Relaxed structures: TaTiB2

Films of TaTiB2 with (10-10) faces were cut to different thicknesses. Each has the bulk's composition, and bare surfaces. Indices refer to the conventional cell of the ordered crystal (R-3m). On the cubic axes of the simpler crystal in which Ta and Ti aren't told apart, (10-10) is of the type {211}. The in-plane lattice was held at the bulk's, and all atoms relaxed.

The (10-10) surface of TaTiB2 (R-3m), 3.7 Å film, relaxed in PBE (GPAW):
16
Lattice="3.2319 0 0 0 15.7715 0 0 0 15.7988" pbc="T T F"
Ti 1.616 10.71 6.787
B 0 1.24 6.946
Ta 1.616 2.944 6.858
Ti 1.616 15.451 6.984
B 0 9.148 7.111
B 1.616 13.016 7.233
Ta 1.616 7.545 7.274
B 1.616 5.193 7.487
B 0 0.064 8.312
Ta 0 13.483 8.525
B 0 8.013 8.566
B 1.616 11.88 8.688
Ti 0 5.578 8.814
Ta 0 2.313 8.941
B 1.616 4.017 8.853
Ti 0 10.318 9.012

The (10-10) surface of TaTiB2 (R-3m), 4.7 Å film, relaxed in PBE (GPAW):
20
Lattice="3.2319 0 0 0 15.7715 0 0 0 16.7317" pbc="T T F"
Ti 1.616 9.832 6.037
B 1.616 14.774 6.332
B 0 8.665 6.875
Ta 0 13.381 6.948
B 1.616 5.393 7.15
B 1.616 11.791 7.254
Ta 1.616 3.047 7.365
B 0 1.58 7.633
Ti 0 10.499 8.194
Ti 1.616 0 8.366
Ta 1.616 7.886 8.366
Ti 0 5.272 8.538
B 0 14.192 9.099
Ta 1.616 12.725 9.366
B 1.616 3.98 9.478
B 1.616 10.379 9.581
Ta 0 2.391 9.784
B 0 7.106 9.857
B 1.616 0.997 10.4
Ti 1.616 5.939 10.695

The (10-10) surface of TaTiB2 (R-3m), 5.6 Å film, relaxed in PBE (GPAW):
24
Lattice="3.2319 0 0 0 15.7715 0 0 0 17.6647" pbc="T T F"
Ti 1.616 11.034 5.97
B 0 9.633 6.339
B 1.616 15.458 7.026
B 0 0.309 7.123
Ta 1.616 8.404 7.505
Ta 0 13.714 7.563
Ta 1.616 1.955 7.729
Ti 0 4.479 7.744
B 1.616 6.108 7.674
B 1.616 12.152 7.862
B 0 6.712 8.208
Ti 0 10.757 8.327
Ti 1.616 15.529 9.338
B 1.616 3.802 9.457
B 0 14.133 9.802
Ti 1.616 6.035 9.921
Ta 0 8.56 9.936
B 0 4.406 9.99
Ta 1.616 12.571 10.102
Ta 0 2.11 10.159
B 1.616 10.206 10.541
B 0 10.827 10.638
B 1.616 0.882 11.326
Ti 0 15.252 11.695
